Relaxed structures: HfZrN2

Films of HfZrN2 with (11-20) faces were cut to different thicknesses. Each has the bulk's composition, and bare surfaces. The in-plane lattice was held at the bulk's, and all atoms relaxed.

The (11-20) surface of HfZrN2 (P-6m2), 4.7 Å film, relaxed in r2SCAN (VASP):
12
Lattice="5.4545 0 0 0 5.4722 0 0 0 16.1417" pbc="T T F"
Zr 1.364 2.448 6.544
N 2.734 0.907 6.61
N 5.448 0.907 6.61
Hf 4.091 4.854 6.61
Hf 4.091 1.885 8.071
N 2.74 3.646 8.071
N 5.442 3.646 8.071
Zr 1.364 5.422 8.071
N 2.734 0.907 9.532
N 5.448 0.907 9.532
Hf 4.091 4.854 9.531
Zr 1.364 2.448 9.598

The (11-20) surface of HfZrN2 (P-6m2), 6.3 Å film, relaxed in r2SCAN (VASP):
16
Lattice="5.4545 0 0 0 5.4722 0 0 0 17.7126" pbc="T T F"
Zr 1.364 2.435 6.486
Hf 4.091 4.816 6.644
N 2.729 0.908 6.674
N 5.452 0.908 6.674
N 2.737 3.653 7.908
N 5.444 3.653 7.908
Hf 4.091 1.89 8.046
Zr 1.364 5.449 8.118
Zr 1.364 2.713 9.595
Hf 4.091 4.626 9.667
N 2.737 0.917 9.805
N 5.444 0.917 9.805
N 2.729 3.644 11.038
N 5.452 3.644 11.038
Hf 4.091 2.08 11.068
Zr 1.364 5.171 11.226

The (11-20) surface of HfZrN2 (P-6m2), 7.9 Å film, relaxed in r2SCAN (VASP):
20
Lattice="5.4545 0 0 0 5.4722 0 0 0 19.2834" pbc="T T F"
Zr 1.364 2.444 6.473
N 0.002 0.903 6.642
N 2.725 0.903 6.642
Hf 4.091 4.81 6.631
Hf 4.091 1.859 8.05
N 2.74 3.65 7.959
N 5.442 3.65 7.959
Zr 1.364 5.455 8.076
N 2.754 0.927 9.642
N 5.427 0.927 9.642
Zr 1.364 2.73 9.642
Hf 4.091 4.612 9.642
Hf 4.091 1.859 11.234
Zr 1.364 5.455 11.207
N 2.74 3.65 11.325
N 5.442 3.65 11.325
N 0.002 0.903 12.642
N 2.725 0.903 12.642
Hf 4.091 4.81 12.652
Zr 1.364 2.444 12.81

The (11-20) surface of HfZrN2 (P-6m2), 9.4 Å film, relaxed in r2SCAN (VASP):
24
Lattice="5.4545 0 0 0 5.4722 0 0 0 20.8543" pbc="T T F"
Zr 1.364 2.437 6.467
N 0.001 0.899 6.648
N 2.726 0.899 6.648
Hf 4.091 4.805 6.628
N 2.742 3.652 7.948
N 5.439 3.652 7.948
Hf 4.091 1.849 8.046
Zr 1.364 5.469 8.084
Zr 1.364 2.73 9.589
Hf 4.091 4.596 9.637
N 2.753 0.922 9.681
N 5.429 0.922 9.681
Hf 4.091 1.86 11.217
N 2.753 3.658 11.173
N 5.429 3.658 11.173
Zr 1.364 5.466 11.265
Zr 1.364 2.733 12.77
Hf 4.091 4.585 12.809
N 2.742 0.916 12.906
N 5.439 0.916 12.906
Hf 4.091 2.069 14.226
N 0.001 3.635 14.206
N 2.726 3.635 14.206
Zr 1.364 5.173 14.387
